Relaxed structures: Lu5Si3

One point defect at a time was put into Lu5Si3: Si vacancy; Lu vacancy (8-fold site). The perfect cell has 32 atoms. Its lattice was held, and the atoms relaxed.

A neutral Si vacancy in Lu5Si3 (P63/mcm), 32-atom cell, relaxed in r2SCAN:
{"group": "Amm2", "cell": {"a": 12.259, "b": 14.18, "c": 8.187}, "sites": [["Lu", "2a", 0, 0, 0.2431], ["Lu", "2b", 0.5, 0, 0.2449], ["Lu", "4c", 0.2393, 0, 0.755], ["Lu", "4d", 0, 0.1219, 0.8793], ["Lu", "4e", 0.5, 0.1214, 0.8771], ["Lu", "8f", 0.1253, 0.1676, 0.4996], ["Lu", "8f", 0.2513, 0.1207, 0.1205], ["Lu", "8f", 0.3737, 0.1699, 0.5017], ["Si", "2a", 0, 0, 0.6072], ["Si", "4c", 0.2545, 0, 0.3959], ["Si", "4d", 0, 0.1966, 0.1983], ["Si", "4e", 0.5, 0.1963, 0.1966], ["Si", "8f", 0.2496, 0.1972, 0.8023]]}

A neutral Si vacancy in Lu5Si3 (P63/mcm), 32-atom cell, relaxed in PBEsol:
{"group": "Amm2", "cell": {"a": 12.095, "b": 14.071, "c": 8.124}, "sites": [["Lu", "2a", 0, 0, 0.243], ["Lu", "2b", 0.5, 0, 0.2423], ["Lu", "4c", 0.2402, 0, 0.756], ["Lu", "4d", 0, 0.1216, 0.8794], ["Lu", "4e", 0.5, 0.1214, 0.8773], ["Lu", "8f", 0.1254, 0.1678, 0.4998], ["Lu", "8f", 0.2515, 0.1205, 0.1202], ["Lu", "8f", 0.3738, 0.1689, 0.5017], ["Si", "2a", 0, 0, 0.606], ["Si", "4c", 0.2524, 0, 0.3964], ["Si", "4d", 0, 0.1972, 0.1989], ["Si", "4e", 0.5, 0.197, 0.1971], ["Si", "8f", 0.2499, 0.1979, 0.8018]]}

A neutral Lu vacancy (8-fold site) in Lu5Si3 (P63/mcm), 32-atom cell, relaxed in r2SCAN:
{"group": "P312", "cell": {"a": 8.187, "c": 12.259}, "sites": [["Lu", "1d", "1/3", "2/3", 0.5], ["Lu", "1e", "2/3", "1/3", 0], ["Lu", "1f", "2/3", "1/3", 0.5], ["Lu", "2h", "1/3", "2/3", 0.2348], ["Lu", "2i", "2/3", "1/3", 0.2509], ["Lu", "6l", 0.0034, 0.2502, 0.1199], ["Lu", "6l", 0.2423, 0, 0.6275], ["Si", "6l", 0.0026, 0.3975, 0.3743], ["Si", "6l", 0.3961, 0.0097, 0.873]]}

A neutral Lu vacancy (8-fold site) in Lu5Si3 (P63/mcm), 32-atom cell, relaxed in PBEsol:
{"group": "P312", "cell": {"a": 8.124, "c": 12.095}, "sites": [["Lu", "1d", "1/3", "2/3", 0.5], ["Lu", "1e", "2/3", "1/3", 0], ["Lu", "1f", "2/3", "1/3", 0.5], ["Lu", "2h", "1/3", "2/3", 0.2347], ["Lu", "2i", "2/3", "1/3", 0.2509], ["Lu", "6l", 0.0001, 0.2426, 0.6271], ["Lu", "6l", 0.0038, 0.2508, 0.1203], ["Si", "6l", 0.0026, 0.3985, 0.3738], ["Si", "6l", 0.3968, 0.0092, 0.8739]]}
